Relaxed structures: NbIr

In NbIr, every Ir atom was replaced by Mo or Rh. Each began in the structure of NbIr, and the atoms and the lattice relaxed within its symmetry.

NbIr (P4/mmm), relaxed in optB88-vdW (VASP):
{"group": "P4/mmm", "cell": {"a": 2.875, "c": 3.891}, "sites": [["Ir", "1a", 0, 0, 0], ["Nb", "1d", 0.5, 0.5, 0.5]]}

NbMo (Pm-3m), relaxed in optB88-vdW (VASP):
{"group": "Pm-3m", "cell": {"a": 3.226}, "sites": [["Mo", "1a", 0, 0, 0], ["Nb", "1b", 0.5, 0.5, 0.5]]}

NbRh (P4/mmm), relaxed in optB88-vdW (VASP):
{"group": "P4/mmm", "cell": {"a": 2.862, "c": 3.864}, "sites": [["Nb", "1d", 0.5, 0.5, 0.5], ["Rh", "1a", 0, 0, 0]]}
